Crystal record: ZrIr6Al (P4/mmm)

ZrIr6Al was modelled from ZrPt6Al (P4/mmm) by replacing Pt by Ir.

Structure relaxed by r2SCAN in our DFT code. Relaxed separately: the hybrid HSE06 (our DFT code), PBEsol (our DFT code) and the machine-learned potential MACE-MPA-0.

Computing times, on virtual CPUs of a shared AMD EPYC server
Method | k-points | One run
r2SCAN (our DFT code) | 10×10×5 | 71 s on 1 CPU
PBEsol (our DFT code) | 10×10×5 | 30 s on 1 CPU
MGGAC (VASP) | 10×10×5 | not given
r2SCAN+SOC (our DFT code) | 10×10×5 | 68 s on 2 CPUs
HSE06 (our DFT code) | 8×8×4 | 58 s on 4 CPUs
MACE-MPA-0 | n/a | under 1 s on 1 CPU
One run is the wall time to compute the 8-atom cell from scratch, at fixed geometry with those k-points, plus any analysis of its bands, orbitals and charges, which differs between methods.

HSE06 tends to make a metal's bands too wide and its moments too large, so a GGA is often nearer to measurement. The density of states is a broadened average over interpolated bands, and can be 20% or more from the value at the Fermi level itself.

Property | r2SCAN | HSE06 | PBEsol | MACE-MPA-0
Formation energy (eV/atom) | −0.589 | −0.669 | −0.533 | −0.543
Volume per atom (Å³) | 14.78 | 14.61 | 14.59 | 15.16
Bulk modulus (GPa) | 295 | 305 | 302 | 279
Density of states at E_F (states/eV per atom) | 0.81 | 0.57 | 0.85 | n/a
Shear modulus (GPa) | 132 | 153 | 136 | 130
Debye temperature from elasticity (K) | 369 | 395 | 373 | 367
Highest phonon at Γ (cm⁻¹) | n/a | 273 | 281 | 233

It has no band gap in r2SCAN, and the states at the Fermi level are mainly Ir d. It has none in HSE06 either.

At 0 K, PBEsol finds no imaginary vibration at the zone centre.

The crystal is tetragonal (P4/mmm). Its primitive cell in extended XYZ format, in Å:
8
Lattice="3.9197 0 0 0 3.9197 0 0 0 7.6975" pbc="T T T"
Al 0 0 3.849
Zr 0 0 0
Ir 1.96 1.96 0
Ir 1.96 1.96 3.849
Ir 0 1.96 2.006
Ir 0 1.96 5.692
Ir 1.96 0 2.006
Ir 1.96 0 5.692